Relaxed structures: V2O3

In V2O3, one V atom in 16 was replaced by Ni or Sn. All runs used one cell of 40 atoms, in which the atoms and the lattice relaxed.

Sn substituting for V in V2O3 (R-3c), 1 in 16, spin-polarized, relaxed in r2SCAN:
{"group": "R3", "cell": {"a": 10.036, "c": 14.02}, "sites": [["O", "9b", 0.0005, 0.1553, 0.253], ["O", "9b", 0.0018, 0.3459, 0.7508], ["O", "9b", 0.0042, 0.8466, 0.7466], ["O", "9b", 0.0106, 0.8369, 0.085], ["O", "9b", 0.0129, 0.1866, 0.5818], ["O", "9b", 0.0132, 0.6768, 0.584], ["O", "9b", 0.1658, 0.679, 0.0854], ["O", "9b", 0.1679, 0.4922, 0.5817], ["Sn", "3a", 0, 0, 0.6448], ["V", "3a", 0, 0, 0.1565], ["V", "3a", 0, 0, 0.3506], ["V", "3a", 0, 0, 0.8491], ["V", "9b", 0.0022, 0.5005, 0.6535], ["V", "9b", 0.007, 0.5062, 0.8469], ["V", "9b", 0.1661, 0.8294, 0.484], ["V", "9b", 0.1692, 0.3441, 0.6803]]}

Sn substituting for V in V2O3 (R-3c), 1 in 16, spin-polarized, relaxed in HSE06:
{"group": "R3", "cell": {"a": 10.132, "c": 13.858}, "sites": [["O", "9b", 0.0003, 0.6482, 0.2501], ["O", "9b", 0.0005, 0.1575, 0.2502], ["O", "9b", 0.0007, 0.3461, 0.7496], ["O", "9b", 0.0017, 0.8486, 0.7506], ["O", "9b", 0.0142, 0.1847, 0.5829], ["O", "9b", 0.0155, 0.8328, 0.0829], ["O", "9b", 0.1644, 0.682, 0.0844], ["O", "9b", 0.1664, 0.4874, 0.5836], ["Sn", "3a", 0, 0, 0.6469], ["V", "3a", 0, 0, 0.1557], ["V", "3a", 0, 0, 0.3451], ["V", "3a", 0, 0, 0.8557], ["V", "9b", 0.0028, 0.5025, 0.8481], ["V", "9b", 0.1662, 0.8324, 0.4817], ["V", "9b", 0.1669, 0.3339, 0.9829], ["V", "9b", 0.1698, 0.34, 0.6851]]}
